Relaxed structures: Cs2NbClI5

The amount of K in Cs2NbClI5 was varied, by putting it in place of one Cs atom in cells of 36 and 18 atoms. In each cell the atoms and the lattice relaxed.

K substituting for Cs in Cs2NbClI5 (I4mm), 12.5% K, relaxed in r2SCAN:
{"group": "Fmm2", "cell": {"a": 16.555, "b": 16.576, "c": 22.257}, "sites": [["Cl", "8c", 0, 0.242, 0.7354], ["Cl", "8d", 0.2404, 0, 0.4823], ["Cs", "4a", 0, 0, 0.002], ["Cs", "4a", 0, 0, 0.498], ["Cs", "4a", 0, 0, 0.7511], ["Cs", "8b", 0.25, 0.25, 0.0001], ["Cs", "8b", 0.25, 0.25, 0.2504], ["I", "8c", 0, 0.2479, 0.0028], ["I", "8d", 0.2478, 0, 0.7503], ["I", "16e", 0.1188, 0.1293, 0.1299], ["I", "16e", 0.1212, 0.1289, 0.624], ["I", "16e", 0.1255, 0.1203, 0.37], ["I", "16e", 0.1323, 0.1198, 0.8771], ["K", "4a", 0, 0, 0.2489], ["Nb", "8c", 0, 0.2483, 0.629], ["Nb", "8d", 0.2457, 0, 0.3755]]}

K substituting for Cs in Cs2NbClI5 (I4mm), 12.5% K, relaxed in PBEsol:
{"group": "Fmm2", "cell": {"a": 16.046, "b": 16.068, "c": 21.933}, "sites": [["Cl", "8c", 0, 0.2421, 0.7365], ["Cl", "8d", 0.2412, 0, 0.4839], ["Cs", "4a", 0, 0, 0.002], ["Cs", "4a", 0, 0, 0.498], ["Cs", "4a", 0, 0, 0.7511], ["Cs", "8b", 0.25, 0.25, 0.0001], ["Cs", "8b", 0.25, 0.25, 0.2504], ["I", "8c", 0, 0.249, 0.0016], ["I", "8d", 0.2487, 0, 0.7495], ["I", "16e", 0.121, 0.1276, 0.1292], ["I", "16e", 0.1237, 0.1263, 0.624], ["I", "16e", 0.1238, 0.1228, 0.3708], ["I", "16e", 0.1296, 0.1219, 0.8768], ["K", "4a", 0, 0, 0.2487], ["Nb", "8c", 0, 0.2474, 0.6286], ["Nb", "8d", 0.2461, 0, 0.3756]]}

K substituting for Cs in Cs2NbClI5 (I4mm), 25% K, relaxed in r2SCAN:
18
Lattice="-8.2476 0 0 0 -8.2903 0 0 0 11.0505" pbc="T T T"
K 0 -4.145 0.003
Cs -4.124 0 0.009
I -6.137 -6.13 2.706
I -2.111 -6.13 2.706
I -6.137 -2.16 2.706
I -2.111 -2.16 2.706
Nb -4.124 -4.145 2.753
Cl -4.124 -4.145 5.135
Cs 0 -4.145 5.527
Cs -4.124 0 5.515
I 0 0 5.589
I -6.27 -6.278 8.353
I -1.977 -6.278 8.353
I -6.27 -2.012 8.353
I -1.977 -2.012 8.353
Nb 0 0 8.401
Cl 0 0 10.767
I -4.124 -4.145 11.027

K substituting for Cs in Cs2NbClI5 (I4mm), 25% K, relaxed in PBEsol:
18
Lattice="-7.9931 0 0 0 -8.0295 0 0 0 10.9147" pbc="T T T"
K 0 -4.015 0.005
Cs -3.997 0 0.01
I -5.981 -5.976 2.681
I -2.012 -5.976 2.681
Nb -3.997 -4.015 2.726
I -5.981 -2.053 2.681
I -2.012 -2.053 2.681
Cl -3.997 -4.015 5.104
Cs 0 -4.015 5.457
Cs -3.997 0 5.45
I 0 0 5.497
I -6.039 -6.046 8.239
I -1.954 -6.046 8.239
I -6.039 -1.984 8.239
I -1.954 -1.984 8.239
Nb 0 0 8.287
Cl 0 0 10.652
I -3.997 -4.015 10.882
